Crystal record: CaV2F10 (C2)

The starting structure is that of CaCr2F10 (C2), with Cr replaced by V.

VASP relaxed the atoms and the lattice in PBE+U, with PBE PAW potentials (F, Ca_pv, V_pv), a 520 eV cutoff, Gaussian smearing of 0.05 eV, U = 3.25 eV on V d and 5×5×3 k-points along the computed cell's own vectors. r2SCAN was run once at that geometry, with no U, from the same starting spins. The spins are collinear and spin–orbit coupling is left out, so no moment has an orbital part. An atom's moment is the part within a sphere round it, so the atoms' moments needn't add up to the cell's. In a test, such moments on V to Ni lay typically 0.2 to 0.4 μB from measured ordered moments. In a test, a search of spin orders like the one below ended with antiparallel spins for three in four known antiferromagnets, and with parallel ones for seven in eight ferromagnets.

Computing times, on virtual CPUs of a shared Intel Xeon server
Method | k-points | Work | Runs | Total CPU time
PBE+U (VASP) | 5×5×3 | 1 cell of 13 atoms, relaxed | 7 | 4.2 h
r2SCAN (VASP) | 5×5×3 | 1 cell of 13 atoms, fixed geometry | 1 | 50 min
A total includes any relaxation, mostly from another method's geometry, and further runs for band edges, spin states, other properties or references, whose cells and meshes can differ.

The PBE+U formation energy is against the pure elements, each relaxed by the same method but with no U on V. It includes the fitted corrections of Wang et al. (2021) that the Materials Project uses: −0.462 eV for each F and −1.700 eV for each V. In a test on known compounds, such values lay typically 0.05 eV per atom from measured enthalpies, and over 0.18 in one case of ten. It doesn't show whether the crystal is stable against other compounds.

Property | Method and value
Net spin moment of the 13-atom cell | PBE+U gives 0.00 μB, r2SCAN gives 0.00 μB
Formation energy | PBE+U gives −3.327 eV/atom
Volume | PBE+U gives 16.12 Å³ per atom

In PBE+U the state given has antiparallel spins that cancel, and a gap at the computed k-points. Its spins started with sizes of 3 μB on V. The crystal was first relaxed from a start with parallel spins, and two other patterns of signs were then tried at that geometry. The lower lay 3 meV per atom of V below the first state, so it was relaxed in its turn and is the one given. The first had parallel spins, with a net moment of 2.00 μB for this cell. So small a difference leaves the true order open. The relaxation kept the symmetry of the atoms and their starting spins. Any distortions of under 0.02 Å were then averaged out.

The crystal is monoclinic (C2). Its 13-atom cell in POSCAR format:
CaV2F10
1.0
4.546 -3.3196 -0.025
4.546 3.3196 -0.025
-3.2891 0 6.9627
F Ca V
10 1 2
Direct
0.2321 0.209 0.3661
0.791 0.7679 0.6339
0.758 0.7997 0.1357
0.2003 0.242 0.8643
0.949 0.051 0.5
0.0625 0.9375 0
0.7109 0.2701 0.7979
0.7299 0.2891 0.2021
0.2956 0.7349 0.743
0.2651 0.7044 0.257
0.4661 0.5339 0
0.9925 0.9951 0.7461
0.0049 0.0075 0.2539

Spin moments in μB, in the same order of atoms:
PBE+U: 0.04 −0.04 0.02 −0.02 0.00 0.00 0.02 −0.02 0.02 −0.02 0.00 0.98 −0.98
r2SCAN: 0.05 −0.05 0.02 −0.02 0.00 0.00 0.02 −0.02 0.02 −0.02 0.00 0.96 −0.96